Relaxed structures: YRu2Zn2C

One point defect at a time was put into YRu2Zn2C: Y vacancy; Zn interstitial; H interstitial. The perfect cell has 24 atoms. Its lattice was held, and the atoms relaxed.

YRu2Zn2C (P4/mmm), relaxed in PBEsol:
{"group": "P4/mmm", "cell": {"a": 4.04, "c": 5.402}, "sites": [["C", "1b", 0, 0, 0.5], ["Ru", "2e", 0, 0.5, 0.5], ["Y", "1a", 0, 0, 0], ["Zn", "2h", 0.5, 0.5, 0.2166]]}

YRu2Zn2C (P4/mmm), relaxed in r2SCAN+D3(BJ)-ATM+SOC:
{"group": "P4/mmm", "cell": {"a": 4.06, "c": 5.407}, "sites": [["C", "1b", 0, 0, 0.5], ["Ru", "2e", 0, 0.5, 0.5], ["Y", "1a", 0, 0, 0], ["Zn", "2h", 0.5, 0.5, 0.2176]]}

A neutral Y vacancy in YRu2Zn2C (P4/mmm), 24-atom cell, relaxed in r2SCAN:
{"group": "I4/mmm", "cell": {"a": 8.135, "c": 10.854}, "sites": [["C", "4d", 0, 0.5, 0.25], ["C", "4e", 0, 0, 0.2664], ["Ru", "16n", 0, 0.2504, 0.2658], ["Y", "2b", 0, 0, 0.5], ["Y", "4c", 0, 0.5, 0], ["Zn", "16m", 0.2323, 0.2323, 0.1098]]}

A neutral Y vacancy in YRu2Zn2C (P4/mmm), 24-atom cell, relaxed in PBEsol:
{"group": "I4/mmm", "cell": {"a": 8.08, "c": 10.803}, "sites": [["C", "4d", 0, 0.5, 0.25], ["C", "4e", 0, 0, 0.2687], ["Ru", "16n", 0, 0.2506, 0.2678], ["Y", "2b", 0, 0, 0.5], ["Y", "4c", 0, 0.5, 0], ["Zn", "16m", 0.2298, 0.2298, 0.1093]]}

A neutral Y vacancy in YRu2Zn2C (P4/mmm), 24-atom cell, relaxed in r2SCAN+D3(BJ)-ATM+SOC:
{"group": "I4/mmm", "cell": {"a": 8.119, "c": 10.813}, "sites": [["C", "4d", 0, 0.5, 0.25], ["C", "4e", 0, 0, 0.2664], ["Ru", "16n", 0, 0.2504, 0.2662], ["Y", "2b", 0, 0, 0.5], ["Y", "4c", 0, 0.5, 0], ["Zn", "16m", 0.2317, 0.2317, 0.1096]]}

A neutral Zn interstitial in YRu2Zn2C (P4/mmm), 24-atom cell, relaxed in r2SCAN:
{"group": "Immm", "cell": {"a": 8.135, "b": 8.135, "c": 10.854}, "sites": [["C", "8l", 0, 0.2496, 0.244], ["Ru", "4i", 0, 0, 0.2404], ["Ru", "4j", 0, 0.5, 0.2354], ["Ru", "8k", 0.25, 0.25, 0.25], ["Y", "4g", 0, 0.1936, 0], ["Y", "4h", 0, 0.2503, 0.5], ["Zn", "2d", 0, 0.5, 0], ["Zn", "8m", 0.2324, 0.5, 0.3891], ["Zn", "8m", 0.2348, 0, 0.3905]]}

A neutral Zn interstitial in YRu2Zn2C (P4/mmm), 24-atom cell, relaxed in PBEsol:
{"group": "Immm", "cell": {"a": 8.08, "b": 8.08, "c": 10.803}, "sites": [["C", "8l", 0, 0.2497, 0.2436], ["Ru", "4i", 0, 0, 0.24], ["Ru", "4j", 0, 0.5, 0.2353], ["Ru", "8k", 0.25, 0.25, 0.25], ["Y", "4g", 0, 0.1934, 0], ["Y", "4h", 0, 0.2505, 0.5], ["Zn", "2d", 0, 0.5, 0], ["Zn", "8m", 0.232, 0.5, 0.3898], ["Zn", "8m", 0.2337, 0, 0.391]]}

A neutral Zn interstitial in YRu2Zn2C (P4/mmm), 24-atom cell, relaxed in r2SCAN+D3(BJ)-ATM+SOC:
{"group": "Immm", "cell": {"a": 8.119, "b": 8.119, "c": 10.813}, "sites": [["C", "8l", 0, 0.2497, 0.2441], ["Ru", "4i", 0, 0, 0.2405], ["Ru", "4j", 0, 0.5, 0.2356], ["Ru", "8k", 0.25, 0.25, 0.25], ["Y", "4g", 0, 0.1937, 0], ["Y", "4h", 0, 0.2503, 0.5], ["Zn", "2d", 0, 0.5, 0], ["Zn", "8m", 0.2325, 0.5, 0.3893], ["Zn", "8m", 0.2347, 0, 0.3906]]}

A neutral H interstitial in YRu2Zn2C (P4/mmm), 24-atom cell, relaxed in r2SCAN:
25
Lattice="4.0673 4.0673 5.4269 -4.0673 4.0673 -5.4269 -4.0673 -4.0673 5.4269" pbc="T T T"
Zn -2.034 2.081 -1.196
Zn -2.034 6.053 -1.196
Y -4.059 4.067 -0.015
H -6.101 0 0.939
Zn -2.034 2.052 1.168
Zn -2.034 6.082 1.168
Ru -6.101 0 2.632
C -4.052 0 2.694
Ru -2.034 0 2.666
C -0.015 0 2.694
Ru -4.064 2.039 2.702
Ru -0.003 2.039 2.702
C -4.063 4.067 2.725
Ru -2.034 4.067 2.725
C -0.004 4.067 2.725
Ru -0.003 6.096 2.702
Ru 2.034 4.067 2.762
Zn -2.034 -2.012 4.227
Zn -2.034 2.012 4.227
Y -4.076 0 5.411
Y 0.026 4.067 5.404
Y 4.041 4.067 5.404
Zn -2.034 -1.964 6.59
Zn -2.034 1.964 6.59
Ru 0.003 2.029 8.129

A neutral H interstitial in YRu2Zn2C (P4/mmm), 24-atom cell, relaxed in PBEsol:
25
Lattice="4.04 4.04 5.4017 -4.04 4.04 -5.4017 -4.04 -4.04 5.4017" pbc="T T T"
Zn -2.02 2.067 -1.184
Zn -2.02 6.013 -1.184
Y -4.034 4.04 -0.014
H -6.06 0 0.915
Zn -2.02 2.037 1.156
Zn -2.02 6.043 1.156
Ru -6.06 0 2.621
C -4.027 0 2.685
Ru -2.02 0 2.66
C -0.013 0 2.685
Ru -4.037 2.024 2.69
Ru -0.003 2.024 2.69
C -4.037 4.04 2.712
Ru -2.02 4.04 2.708
C -0.003 4.04 2.712
Ru 2.02 4.04 2.745
Ru -0.003 6.056 2.69
Zn -2.02 -2.004 4.216
Zn -2.02 2.004 4.216
Y -4.046 0 5.388
Y 0.03 4.04 5.38
Y 4.01 4.04 5.38
Zn -2.02 -1.953 6.553
Zn -2.02 1.953 6.553
Ru 0.003 2.016 8.092

A neutral H interstitial in YRu2Zn2C (P4/mmm), 24-atom cell, relaxed in r2SCAN+D3(BJ)-ATM+SOC:
25
Lattice="4.0597 4.0597 5.4065 -4.0597 4.0597 -5.4065 -4.0597 -4.0597 5.4065" pbc="T T T"
Zn -2.03 2.078 -1.19
Zn -2.03 6.041 -1.19
Y -4.052 4.06 -0.015
H -6.09 0 0.929
Zn -2.03 2.049 1.163
Zn -2.03 6.07 1.163
Ru -6.09 0 2.622
C -4.045 0 2.684
Ru -2.03 0 2.656
C -0.015 0 2.684
Ru -4.056 2.035 2.692
Ru -0.003 2.035 2.692
C -4.056 4.06 2.715
Ru -2.03 4.06 2.715
C -0.004 4.06 2.715
Ru -0.003 6.085 2.692
Ru 2.03 4.06 2.753
Zn -2.03 -2.008 4.212
Zn -2.03 2.008 4.212
Y -4.068 0 5.391
Y 0.027 4.06 5.384
Y 4.033 4.06 5.384
Zn -2.03 -1.961 6.564
Zn -2.03 1.961 6.564
Ru 0.003 2.025 8.098
